Relaxed structures: MnGa4

In MnGa4, every Mn atom was replaced by Cr, Fe or Hf. Each began in the structure of MnGa4, and the atoms and the lattice relaxed within its symmetry.

CrGa4 (Im-3m), relaxed in PBE (VASP):
{"group": "Im-3m", "cell": {"a": 5.668}, "sites": [["Cr", "2a", 0, 0, 0], ["Ga", "8c", 0.25, 0.25, 0.25]]}

HfGa4 (Im-3m), unstable to distortion according to a learned potential, relaxed in PBEsol (GPAW):
{"group": "Im-3m", "cell": {"a": 6.185}, "sites": [["Ga", "8c", 0.25, 0.25, 0.25], ["Hf", "2a", 0, 0, 0]]}
